Relaxed structures: CeAl2Ge2

One point defect at a time was put into CeAl2Ge2: Al vacancy; Ce vacancy. The perfect cell has 30 atoms. Its lattice was held, and the atoms relaxed.

CeAl2Ge2 (P-3m1), spin-polarized, relaxed in PBEsol:
{"group": "P-3m1", "cell": {"a": 4.24, "c": 6.777}, "sites": [["Al", "2d", "1/3", "2/3", 0.6425], ["Ce", "1a", 0, 0, 0], ["Ge", "2d", "1/3", "2/3", 0.2619]]}

A neutral Al vacancy in CeAl2Ge2 (P-3m1), 30-atom cell, spin-polarized, relaxed in PBEsol:
{"group": "P31m", "cell": {"a": 7.344, "c": 13.554}, "sites": [["Al", "1a", 0, 0, 0.6802], ["Al", "2b", "1/3", "2/3", 0.173], ["Al", "2b", "1/3", "2/3", 0.6801], ["Al", "3c", 0, 0.3233, 0.3166], ["Al", "3c", 0, 0.3339, 0.8221], ["Ce", "3c", 0, 0.6647, 0.4997], ["Ce", "3c", 0, 0.6674, 0.002], ["Ge", "1a", 0, 0, 0.3818], ["Ge", "1a", 0, 0, 0.8702], ["Ge", "2b", "1/3", "2/3", 0.3676], ["Ge", "2b", "1/3", "2/3", 0.8707], ["Ge", "3c", 0, 0.3217, 0.13], ["Ge", "3c", 0, 0.3328, 0.6316]]}

A neutral Ce vacancy in CeAl2Ge2 (P-3m1), 30-atom cell, spin-polarized, relaxed in PBEsol (doubtful):
{"group": "P-31m", "cell": {"a": 7.344, "c": 13.554}, "sites": [["Al", "6k", 0, 0.3343, 0.6829], ["Al", "6k", 0, 0.337, 0.177], ["Ce", "1b", 0, 0, 0.5], ["Ce", "2c", "1/3", "2/3", 0], ["Ce", "2d", "1/3", "2/3", 0.5], ["Ge", "6k", 0, 0.3261, 0.8751], ["Ge", "6k", 0, 0.3331, 0.3697]]}
